Relaxed structures: Co4AsSb3

In Co4AsSb3, one Sb atom in 12 (site 2 of 3) was replaced by Ga or Bi. All runs used one cell of 32 atoms, in which the atoms and the lattice relaxed.

Co4AsSb3 (Pmm2), relaxed in r2SCAN+rVV10:
{"group": "Pmm2", "cell": {"a": 3.756, "b": 5.108, "c": 6.513}, "sites": [["As", "1d", 0.5, 0.5, 0.1571], ["Co", "2g", 0, 0.2603, 0.9995], ["Co", "2h", 0.5, 0.2546, 0.4768], ["Sb", "1a", 0, 0, 0.3218], ["Sb", "1b", 0, 0.5, 0.656], ["Sb", "1c", 0.5, 0, 0.8227]]}

Co4AsSb3 (Pmm2), relaxed in HSE06:
{"group": "Pmm2", "cell": {"a": 3.735, "b": 5.129, "c": 6.469}, "sites": [["As", "1d", 0.5, 0.5, 0.159], ["Co", "2g", 0, 0.2606, 0.9991], ["Co", "2h", 0.5, 0.2539, 0.4772], ["Sb", "1a", 0, 0, 0.3216], ["Sb", "1b", 0, 0.5, 0.654], ["Sb", "1c", 0.5, 0, 0.8231]]}

Co4AsSb3 (Pmm2), relaxed in HISS (doubtful: the cells may be in different spin or electronic states, so their differences needn't come from the stated change):
{"group": "Pmm2", "cell": {"a": 3.721, "b": 5.122, "c": 6.434}, "sites": [["As", "1d", 0.5, 0.5, 0.1623], ["Co", "2g", 0, 0.261, 0.9989], ["Co", "2h", 0.5, 0.2531, 0.4773], ["Sb", "1a", 0, 0, 0.3214], ["Sb", "1b", 0, 0.5, 0.6516], ["Sb", "1c", 0.5, 0, 0.8224]]}

Ga substituting for Sb (site 2 of 3) in Co4AsSb3 (Pmm2), 1 in 12, relaxed in r2SCAN:
{"group": "Fmm2", "cell": {"a": 10.234, "b": 14.992, "c": 13.016}, "sites": [["As", "8c", 0, 0.1237, 0.8289], ["As", "8c", 0, 0.1258, 0.3272], ["Co", "8d", 0.1183, 0, 0.2493], ["Co", "8d", 0.1203, 0, 0.749], ["Co", "16e", 0.1206, 0.2477, 0.7502], ["Co", "16e", 0.1209, 0.1234, 0.9891], ["Co", "16e", 0.1224, 0.1252, 0.4879], ["Ga", "4a", 0, 0, 0.0796], ["Sb", "4a", 0, 0, 0.5778], ["Sb", "8b", 0.25, 0.25, 0.4121], ["Sb", "8c", 0, 0.2494, 0.0786], ["Sb", "8d", 0.2485, 0, 0.9112], ["Sb", "16e", 0.2454, 0.1238, 0.1604]]}

Ga substituting for Sb (site 2 of 3) in Co4AsSb3 (Pmm2), 1 in 12, relaxed in PBEsol:
{"group": "Fmm2", "cell": {"a": 10.171, "b": 14.903, "c": 12.935}, "sites": [["As", "8c", 0, 0.1236, 0.8285], ["As", "8c", 0, 0.1257, 0.3265], ["Co", "8d", 0.1184, 0, 0.2492], ["Co", "8d", 0.1204, 0, 0.7491], ["Co", "16e", 0.1206, 0.2477, 0.7504], ["Co", "16e", 0.1209, 0.1233, 0.989], ["Co", "16e", 0.1222, 0.1252, 0.4878], ["Ga", "4a", 0, 0, 0.0796], ["Sb", "4a", 0, 0, 0.5781], ["Sb", "8b", 0.25, 0.25, 0.4123], ["Sb", "8c", 0, 0.2493, 0.0788], ["Sb", "8d", 0.249, 0, 0.9112], ["Sb", "16e", 0.2459, 0.1239, 0.1605]]}

Ga substituting for Sb (site 2 of 3) in Co4AsSb3 (Pmm2), 1 in 12, relaxed in HSE06:
{"group": "Fmm2", "cell": {"a": 10.246, "b": 14.838, "c": 12.914}, "sites": [["As", "8c", 0, 0.1239, 0.8304], ["As", "8c", 0, 0.1261, 0.3287], ["Co", "8d", 0.1184, 0, 0.2495], ["Co", "8d", 0.1198, 0, 0.7488], ["Co", "16e", 0.1205, 0.2477, 0.7499], ["Co", "16e", 0.1219, 0.1237, 0.989], ["Co", "16e", 0.1229, 0.1253, 0.4881], ["Ga", "4a", 0, 0, 0.079], ["Sb", "4a", 0, 0, 0.577], ["Sb", "8b", 0.25, 0.25, 0.4114], ["Sb", "8c", 0, 0.2492, 0.0776], ["Sb", "8d", 0.2482, 0, 0.9111], ["Sb", "16e", 0.2458, 0.1236, 0.1603]]}

Bi substituting for Sb (site 2 of 3) in Co4AsSb3 (Pmm2), 1 in 12, relaxed in r2SCAN:
{"group": "Fmm2", "cell": {"a": 10.276, "b": 15.108, "c": 13.112}, "sites": [["As", "8c", 0, 0.1246, 0.3294], ["As", "8c", 0, 0.1254, 0.8284], ["Bi", "4a", 0, 0, 0.0792], ["Co", "8d", 0.1195, 0, 0.7496], ["Co", "8d", 0.1215, 0, 0.2542], ["Co", "16e", 0.1194, 0.2496, 0.2491], ["Co", "16e", 0.1229, 0.1246, 0.4883], ["Co", "16e", 0.1239, 0.1278, 0.9866], ["Sb", "4a", 0, 0, 0.5777], ["Sb", "8b", 0.25, 0.25, 0.4093], ["Sb", "8c", 0, 0.2493, 0.5775], ["Sb", "8d", 0.2476, 0, 0.9118], ["Sb", "16e", 0.2492, 0.1253, 0.6617]]}

Bi substituting for Sb (site 2 of 3) in Co4AsSb3 (Pmm2), 1 in 12, relaxed in PBEsol:
{"group": "Fmm2", "cell": {"a": 10.208, "b": 15.015, "c": 13.031}, "sites": [["As", "8c", 0, 0.1248, 0.3288], ["As", "8c", 0, 0.1253, 0.8278], ["Bi", "4a", 0, 0, 0.0795], ["Co", "8d", 0.1196, 0, 0.7497], ["Co", "8d", 0.1215, 0, 0.2545], ["Co", "16e", 0.1194, 0.2496, 0.2492], ["Co", "16e", 0.1229, 0.1247, 0.4881], ["Co", "16e", 0.1237, 0.1279, 0.9865], ["Sb", "4a", 0, 0, 0.578], ["Sb", "8b", 0.25, 0.25, 0.4094], ["Sb", "8c", 0, 0.2493, 0.5778], ["Sb", "8d", 0.2475, 0, 0.9121], ["Sb", "16e", 0.2493, 0.1253, 0.6617]]}

Bi substituting for Sb (site 2 of 3) in Co4AsSb3 (Pmm2), 1 in 12, relaxed in r2SCAN+rVV10:
{"group": "Fmm2", "cell": {"a": 10.239, "b": 15.057, "c": 13.063}, "sites": [["As", "8c", 0, 0.1247, 0.3292], ["As", "8c", 0, 0.1254, 0.8283], ["Bi", "4a", 0, 0, 0.0792], ["Co", "8d", 0.1196, 0, 0.7496], ["Co", "8d", 0.1215, 0, 0.2541], ["Co", "16e", 0.1194, 0.2496, 0.2491], ["Co", "16e", 0.1229, 0.1247, 0.4883], ["Co", "16e", 0.1239, 0.1277, 0.9867], ["Sb", "4a", 0, 0, 0.5778], ["Sb", "8b", 0.25, 0.25, 0.4094], ["Sb", "8c", 0, 0.2493, 0.5776], ["Sb", "8d", 0.2477, 0, 0.9119], ["Sb", "16e", 0.2492, 0.1253, 0.6617]]}

Bi substituting for Sb (site 2 of 3) in Co4AsSb3 (Pmm2), 1 in 12, relaxed in HSE06:
{"group": "Fmm2", "cell": {"a": 10.278, "b": 14.974, "c": 12.979}, "sites": [["As", "8c", 0, 0.1246, 0.3304], ["As", "8c", 0, 0.1256, 0.8293], ["Bi", "4a", 0, 0, 0.0781], ["Co", "8d", 0.1194, 0, 0.7494], ["Co", "8d", 0.1213, 0, 0.2537], ["Co", "16e", 0.1193, 0.2495, 0.2489], ["Co", "16e", 0.1232, 0.1246, 0.4885], ["Co", "16e", 0.1242, 0.1276, 0.9869], ["Sb", "4a", 0, 0, 0.5768], ["Sb", "8b", 0.25, 0.25, 0.4094], ["Sb", "8c", 0, 0.2493, 0.5764], ["Sb", "8d", 0.2478, 0, 0.9116], ["Sb", "16e", 0.2492, 0.1254, 0.6619]]}

Bi substituting for Sb (site 2 of 3) in Co4AsSb3 (Pmm2), 1 in 12, relaxed in HISS (doubtful: the cells may be in different spin or electronic states, so their differences needn't come from the stated change):
{"group": "Fmm2", "cell": {"a": 10.251, "b": 14.986, "c": 12.953}, "sites": [["As", "8c", 0, 0.1253, 0.3322], ["As", "8c", 0, 0.1267, 0.8317], ["Bi", "4a", 0, 0, 0.0768], ["Co", "8d", 0.1193, 0, 0.7497], ["Co", "8d", 0.1219, 0, 0.2535], ["Co", "16e", 0.1189, 0.2496, 0.2485], ["Co", "16e", 0.1236, 0.125, 0.4889], ["Co", "16e", 0.1249, 0.1278, 0.9871], ["Sb", "4a", 0, 0, 0.5754], ["Sb", "8b", 0.25, 0.25, 0.4093], ["Sb", "8c", 0, 0.2495, 0.5751], ["Sb", "8d", 0.2483, 0, 0.9117], ["Sb", "16e", 0.2492, 0.1267, 0.661]]}
